Relaxed structures: SiGe

One point defect at a time was put into SiGe: Ge vacancy; Ge-on-Si antisite; H interstitial. The perfect cell has 32 atoms. Its lattice was held, and the atoms relaxed.

A neutral Ge vacancy in SiGe (F-43m), 32-atom cell, relaxed in LDA (GPAW):
{"group": "I-43m", "cell": {"a": 11.024}, "sites": [["Ge", "6b", 0, 0, 0.5], ["Ge", "24g", 0.0011, 0.2457, 0.2457], ["Si", "8c", 0.1106, 0.1106, 0.1106], ["Si", "24g", 0.1261, 0.3736, 0.3736]]}

A neutral Ge-on-Si antisite in SiGe (F-43m), 32-atom cell, relaxed in LDA (GPAW):
{"group": "I-43m", "cell": {"a": 11.024}, "sites": [["Ge", "2a", 0, 0, 0], ["Ge", "8c", 0.1269, 0.1269, 0.8731], ["Ge", "24g", 0.1247, 0.1247, 0.375], ["Si", "6b", 0, 0, 0.5], ["Si", "24g", 0, 0.2505, 0.7495]]}

A neutral H interstitial in SiGe (F-43m), 32-atom cell, relaxed in LDA (GPAW):
{"group": "R3m", "cell": {"a": 15.591, "c": 9.547}, "sites": [["Ge", "3a", 0, 0, 0.9773], ["Ge", "9b", 0.0873, 0.1746, 0.6718], ["Ge", "9b", 0.1651, 0.0826, 0.3357], ["Ge", "9b", 0.1669, 0.3337, 0.3348], ["Ge", "18c", 0.0844, 0.4174, 0.673], ["H", "3a", 0, 0, 0.5292], ["Si", "3a", 0, 0, 0.6999], ["Si", "9b", 0.0837, 0.1675, 0.4214], ["Si", "9b", 0.1613, 0.0807, 0.0844], ["Si", "9b", 0.1672, 0.3344, 0.0847], ["Si", "18c", 0.082, 0.4147, 0.4235]]}
